Relaxed structures: CdMnSe2

Biaxial strain was applied to CdMnSe2 in the (0001) plane. Positive strain is tensile. Indices refer to the conventional cell of the ordered crystal (R-3m). On the cubic axes of the simpler crystal in which Mn and Cd aren't told apart, (0001) is of the type {111}. The atoms and the rest of the lattice relaxed, so that the only stress is the imposed one.

CdMnSe2 (R-3m), -2.4% biaxial strain in the (0001) plane, spin-polarized, relaxed in PBEsol (VASP):
{"group": "R-3m", "cell": {"a": 3.77, "c": 19.649}, "sites": [["Cd", "3a", 0, 0, 0], ["Mn", "3b", 0, 0, 0.5], ["Se", "6c", 0, 0, 0.2427]]}

CdMnSe2 (R-3m), -1.2% biaxial strain in the (0001) plane, spin-polarized, relaxed in PBEsol (VASP):
{"group": "R-3m", "cell": {"a": 3.816, "c": 19.412}, "sites": [["Cd", "3a", 0, 0, 0], ["Mn", "3b", 0, 0, 0.5], ["Se", "6c", 0, 0, 0.2431]]}

CdMnSe2 (R-3m), +1.2% biaxial strain in the (0001) plane, spin-polarized, relaxed in PBEsol (VASP):
{"group": "R-3m", "cell": {"a": 3.909, "c": 18.948}, "sites": [["Cd", "3a", 0, 0, 0], ["Mn", "3b", 0, 0, 0.5], ["Se", "6c", 0, 0, 0.2436]]}

CdMnSe2 (R-3m), +2.4% biaxial strain in the (0001) plane, spin-polarized, relaxed in PBEsol (VASP):
{"group": "R-3m", "cell": {"a": 3.955, "c": 18.725}, "sites": [["Cd", "3a", 0, 0, 0], ["Mn", "3b", 0, 0, 0.5], ["Se", "6c", 0, 0, 0.2437]]}

CdMnSe2 (R-3m), +2.4% biaxial strain in the (0001) plane, other dimensions held, spin-polarized, relaxed in PBEsol (VASP):
{"group": "R-3m", "cell": {"a": 3.955, "c": 19.175}, "sites": [["Cd", "3a", 0, 0, 0], ["Mn", "3b", 0, 0, 0.5], ["Se", "6c", 0, 0, 0.2437]]}
